Relaxed structures: CuGaS2

A uniaxial stress strained CuGaS2 along [100]. Positive strain is tensile. The atoms and the rest of the lattice relaxed, so that the only stress is the imposed one.

CuGaS2 (I-42d), -0.75% uniaxial strain along [100], relaxed in HSE06 (VASP):
{"group": "I2_12_12_1", "cell": {"a": 5.321, "b": 5.375, "c": 10.554}, "sites": [["Cu", "4c", 0, 0.25, 0.6247], ["Ga", "4c", 0, 0.25, 0.1252], ["S", "4a", 0.2452, 0, 0.25], ["S", "4b", 0.25, 0.4943, 0]]}

CuGaS2 (I-42d), -0.75% uniaxial strain along [100], relaxed in PBEsol (VASP):
{"group": "I2_12_12_1", "cell": {"a": 5.243, "b": 5.298, "c": 10.512}, "sites": [["Cu", "4c", 0, 0.25, 0.6248], ["Ga", "4c", 0, 0.25, 0.1252], ["S", "4a", 0.2457, 0, 0.75], ["S", "4b", 0.25, 0.4965, 0.5]]}

CuGaS2 (I-42d), -0.75% uniaxial strain along [100], relaxed in r2SCAN (VASP):
{"group": "I2_12_12_1", "cell": {"a": 5.28, "b": 5.335, "c": 10.54}, "sites": [["Cu", "4c", 0, 0.25, 0.6247], ["Ga", "4c", 0, 0.25, 0.1253], ["S", "4a", 0.2494, 0, 0.75], ["S", "4b", 0.25, 0.4996, 0]]}

CuGaS2 (I-42d), +0.75% uniaxial strain along [100], relaxed in HSE06 (VASP):
{"group": "I2_12_12_1", "cell": {"a": 5.348, "b": 5.402, "c": 10.497}, "sites": [["Cu", "4c", 0, 0.25, 0.6246], ["Ga", "4c", 0, 0.25, 0.1252], ["S", "4a", 0.2447, 0.5, 0.25], ["S", "4b", 0.25, 0.0062, 0]]}

CuGaS2 (I-42d), +0.75% uniaxial strain along [100], relaxed in PBEsol (VASP):
{"group": "I2_12_12_1", "cell": {"a": 5.268, "b": 5.323, "c": 10.451}, "sites": [["Cu", "4c", 0, 0.25, 0.6248], ["Ga", "4c", 0, 0.25, 0.1252], ["S", "4a", 0.2459, 0.5, 0.75], ["S", "4b", 0.25, 0.0032, 0.5]]}

CuGaS2 (I-42d), +0.75% uniaxial strain along [100], relaxed in r2SCAN (VASP):
{"group": "I2_12_12_1", "cell": {"a": 5.306, "b": 5.36, "c": 10.48}, "sites": [["Cu", "4c", 0, 0.25, 0.6247], ["Ga", "4c", 0, 0.25, 0.1252], ["S", "4a", 0.2498, 0.5, 0.75], ["S", "4b", 0.25, 0.0007, 0]]}

CuGaS2 (I-42d), +1.5% uniaxial strain along [100], relaxed in HSE06 (VASP):
{"group": "I2_12_12_1", "cell": {"a": 5.343, "b": 5.442, "c": 10.482}, "sites": [["Cu", "4c", 0, 0.25, 0.6244], ["Ga", "4c", 0, 0.25, 0.1254], ["S", "4a", 0.2447, 0.5, 0.25], ["S", "4b", 0.25, 0.007, 0]]}

CuGaS2 (I-42d), +1.5% uniaxial strain along [100], relaxed in PBEsol (VASP):
{"group": "I2_12_12_1", "cell": {"a": 5.254, "b": 5.362, "c": 10.422}, "sites": [["Cu", "4c", 0, 0.25, 0.6245], ["Ga", "4c", 0, 0.25, 0.1254], ["S", "4a", 0.2457, 0.5, 0.75], ["S", "4b", 0.25, 0.0027, 0.5]]}

CuGaS2 (I-42d), +1.5% uniaxial strain along [100], relaxed in r2SCAN (VASP):
{"group": "I2_12_12_1", "cell": {"a": 5.292, "b": 5.4, "c": 10.451}, "sites": [["Cu", "4c", 0, 0.25, 0.6244], ["Ga", "4c", 0, 0.25, 0.1255], ["S", "4a", 0.2495, 0.5, 0.75], ["S", "4b", 0.25, 0.0013, 0]]}

CuGaS2 (I-42d), +1.5% uniaxial strain along [100], other dimensions held, relaxed in HSE06 (VASP):
{"group": "I2_12_12_1", "cell": {"a": 5.361, "b": 5.442, "c": 10.524}, "sites": [["Cu", "4c", 0, 0.25, 0.6245], ["Ga", "4c", 0, 0.25, 0.1253], ["S", "4a", 0.2442, 0.5, 0.25], ["S", "4b", 0.25, 0.0072, 0]]}

CuGaS2 (I-42d), +1.5% uniaxial strain along [100], other dimensions held, relaxed in PBEsol (VASP):
{"group": "I2_12_12_1", "cell": {"a": 5.283, "b": 5.362, "c": 10.481}, "sites": [["Cu", "4c", 0, 0.25, 0.6247], ["Ga", "4c", 0, 0.25, 0.1253], ["S", "4a", 0.2461, 0.5, 0.75], ["S", "4b", 0.25, 0.0027, 0.5]]}

CuGaS2 (I-42d), +1.5% uniaxial strain along [100], other dimensions held, relaxed in r2SCAN (VASP):
{"group": "I2_12_12_1", "cell": {"a": 5.32, "b": 5.4, "c": 10.51}, "sites": [["Cu", "4c", 0, 0.25, 0.6245], ["Ga", "4c", 0, 0.25, 0.1254], ["S", "4a", 0.2499, 0.5, 0.25], ["S", "4b", 0.25, 0.0015, 0]]}
